Relaxed structures: Ga3Al2PAs4

A uniaxial stress strained Ga3Al2PAs4 along [0001]. Positive strain is tensile. Indices refer to the conventional cell of the ordered crystal (R3m). The atoms and the rest of the lattice relaxed, so that the only stress is the imposed one.

Ga3Al2PAs4 (R3m), relaxed in PBE (VASP):
{"group": "R3m", "cell": {"a": 4.026, "c": 49.301}, "sites": [["Al", "3a", 0, 0, 0.2007], ["Al", "3a", 0, 0, 0.8], ["As", "3a", 0, 0, 0.0489], ["As", "3a", 0, 0, 0.251], ["As", "3a", 0, 0, 0.4498], ["As", "3a", 0, 0, 0.8504], ["Ga", "3a", 0, 0, 0.3993], ["Ga", "3a", 0, 0, 0.6016], ["Ga", "3a", 0, 0, 0.9984], ["P", "3a", 0, 0, 0.65]]}

Ga3Al2PAs4 (R3m), -2% uniaxial strain along [0001], relaxed in PBE (VASP):
{"group": "R3m", "cell": {"a": 4.042, "c": 48.315}, "sites": [["Al", "3a", 0, 0, 0.2004], ["Al", "3a", 0, 0, 0.7998], ["As", "3a", 0, 0, 0.0491], ["As", "3a", 0, 0, 0.2511], ["As", "3a", 0, 0, 0.4501], ["As", "3a", 0, 0, 0.8506], ["Ga", "3a", 0, 0, 0.3991], ["Ga", "3a", 0, 0, 0.6013], ["Ga", "3a", 0, 0, 0.9982], ["P", "3a", 0, 0, 0.6502]]}

Ga3Al2PAs4 (R3m), -1% uniaxial strain along [0001], relaxed in PBE (VASP):
{"group": "R3m", "cell": {"a": 4.034, "c": 48.808}, "sites": [["Al", "3a", 0, 0, 0.2006], ["Al", "3a", 0, 0, 0.7999], ["As", "3a", 0, 0, 0.049], ["As", "3a", 0, 0, 0.251], ["As", "3a", 0, 0, 0.4499], ["As", "3a", 0, 0, 0.8505], ["Ga", "3a", 0, 0, 0.3992], ["Ga", "3a", 0, 0, 0.6014], ["Ga", "3a", 0, 0, 0.9983], ["P", "3a", 0, 0, 0.6501]]}

Ga3Al2PAs4 (R3m), +1% uniaxial strain along [0001], relaxed in PBE (VASP):
{"group": "R3m", "cell": {"a": 4.019, "c": 49.794}, "sites": [["Al", "3a", 0, 0, 0.2008], ["Al", "3a", 0, 0, 0.8001], ["As", "3a", 0, 0, 0.0488], ["As", "3a", 0, 0, 0.2509], ["As", "3a", 0, 0, 0.4497], ["As", "3a", 0, 0, 0.8503], ["Ga", "3a", 0, 0, 0.3994], ["Ga", "3a", 0, 0, 0.6017], ["Ga", "3a", 0, 0, 0.9985], ["P", "3a", 0, 0, 0.6499]]}

Ga3Al2PAs4 (R3m), +2% uniaxial strain along [0001], relaxed in PBE (VASP):
{"group": "R3m", "cell": {"a": 4.012, "c": 50.287}, "sites": [["Al", "3a", 0, 0, 0.1998], ["Al", "3a", 0, 0, 0.7991], ["As", "3a", 0, 0, 0.1498], ["As", "3a", 0, 0, 0.5504], ["As", "3a", 0, 0, 0.7492], ["As", "3a", 0, 0, 0.9513], ["Ga", "3a", 0, 0, 0.0014], ["Ga", "3a", 0, 0, 0.3982], ["Ga", "3a", 0, 0, 0.6005], ["P", "3a", 0, 0, 0.3502]]}

Ga3Al2PAs4 (R3m), +2% uniaxial strain along [0001], other dimensions held, relaxed in PBE (VASP):
{"group": "R3m", "cell": {"a": 4.026, "c": 50.287}, "sites": [["Al", "3a", 0, 0, 0.1998], ["Al", "3a", 0, 0, 0.7991], ["As", "3a", 0, 0, 0.1498], ["As", "3a", 0, 0, 0.5503], ["As", "3a", 0, 0, 0.7492], ["As", "3a", 0, 0, 0.9513], ["Ga", "3a", 0, 0, 0.0015], ["Ga", "3a", 0, 0, 0.3983], ["Ga", "3a", 0, 0, 0.6005], ["P", "3a", 0, 0, 0.3502]]}
